Crystal record: HgZn5O6 (P3m1)

HgZn5O6 was built from CdZn5O6 (P3m1; itself made from ZnO by substitution) by replacing Cd by Hg.

VASP relaxed the cell in PBE, with PBE PAW potentials (O, Zn, Hg), a 520 eV cutoff, Gaussian smearing of 0.02 eV. A copy was also relaxed with the machine-learned potential SevenNet-0.

Computing times, on virtual CPUs of a shared server
Method | k-points | One run
PBE (VASP) | 9×9×2 | 3.6 min on 1 CPU
SevenNet-0 | n/a | under 1 s on 1 CPU
One run is the wall time to compute the 12-atom cell from scratch, at fixed geometry with those k-points, plus any analysis of its bands, orbitals and charges, which differs between methods.

The crystal is trigonal (P3m1). Its primitive cell in extended XYZ format, in Å:
12
Lattice="1.6598 -2.8749 0 -3.3197 0 0 0 0 -16.6445" pbc="T T T"
O 0 0 -11.727
O 0 -1.917 -14.365
O 0 0 -6.45
O 0 -1.917 -9.088
O 0 0 -0.337
O 0 -1.917 -3.842
Zn 0 0 -13.723
Zn 0 -1.917 -16.365
Zn 0 0 -8.443
Zn 0 -1.917 -11.084
Zn 0 -1.917 -5.802
Hg 0 0 -2.624

Zn has 4 O at 1.96 to 2.02 Å; Hg has 4 O at 2.27 to 2.29 Å.

Property | PBE | SevenNet-0
Formation energy (eV/atom) | −1.199 | −1.232
Volume per atom (Å³) | 13.24 | 13.25
Bulk modulus (GPa) | n/a | 121

It has no band gap in PBE. mBJ in the program VASP has no result, as it failed a test of convergence.

At 0 K, SevenNet-0 finds no imaginary vibration in a supercell of 48 atoms.